Computed properties of Lu2IrNi3 (R-3m)

Lu2IrNi3 was built from Sc2IrNi3 (R-3m) by replacing Sc by Lu.

Our DFT code relaxed the cell in r2SCAN, with our DFT code's soft PAW datasets, plane waves to 500 eV, Gaussian smearing of 0.1 eV. A copy was also relaxed with the hybrid HSE06 (our DFT code) and PBEsol (our DFT code).

Computing times, on virtual CPUs of a shared AMD EPYC server
Method | k-points | One run
r2SCAN (our DFT code) | 9×9×9 | 59 s on 1 CPU
PBEsol (our DFT code) | 9×9×9 | 45 s on 1 CPU
TM (VASP) | 9×9×9 | not given
LAK (VASP) | 9×9×9 | not given
HSE06 (our DFT code) | 7×7×7 | 45 s on 6 CPUs
PBEsol+DMFT (w2dynamics) | 10×10×10 | not given
One run is the wall time to compute the 6-atom cell from scratch, at fixed geometry with those k-points, plus any analysis of its bands, orbitals and charges, which differs between methods. DMFT's k-points and times are for primitive cells, which can have fewer atoms, and one run covers its bands and all the iterations of its loop.

The properties listed below are for a state with no moment on Ni. HSE06 tends to make a metal's bands too wide and its moments too large, so a GGA is often nearer to measurement. The density of states is a broadened average over interpolated bands, and can be 20% or more from the value at the Fermi level itself.

Formation energy (eV/atom): r2SCAN gives −0.621, HSE06 gives −0.561, PBEsol gives −0.614
Volume per atom (Å³): r2SCAN gives 15.08, HSE06 gives 15.25, PBEsol gives 14.83
Bulk modulus (GPa): HSE06 gives 155, PBEsol gives 168
Density of states at E_F (states/eV per atom): r2SCAN gives 0.88, HSE06 gives 0.52, PBEsol gives 0.92
Shear modulus (GPa): HSE06 gives 52, PBEsol gives 66
Debye temperature from elasticity (K): HSE06 gives 270, PBEsol gives 301

It has no band gap in r2SCAN. It has none in HSE06 either. Dynamical mean-field theory (PBEsol+DMFT in w2dynamics; U = 8.5 eV and J = 0.93 eV on Ni d; no 4f states) describes the paramagnet at 600 K. Such results depend on U and J. The paramagnet is a Fermi liquid. It has a mass enhancement of 1.4 and no large unscreened d moment.

At 0 K, r2SCAN finds no imaginary vibration at the zone centre.

The crystal is trigonal (R-3m). Its primitive cell in JSON:
{"lattice_angstrom": [[2.4762, 1.4296, 4.2592], [-2.4762, 1.4296, 4.2592], [0.0, -2.8593, 4.2592]], "species": ["Lu", "Lu", "Ni", "Ni", "Ni", "Ir"], "fractional": [[0.3774, 0.3774, 0.3774], [0.6226, 0.6226, 0.6226], [0.0, 0.0, 0.5], [0.5, 0.0, 0.0], [0.0, 0.5, 0.0], [0.0, 0.0, 0.0]]}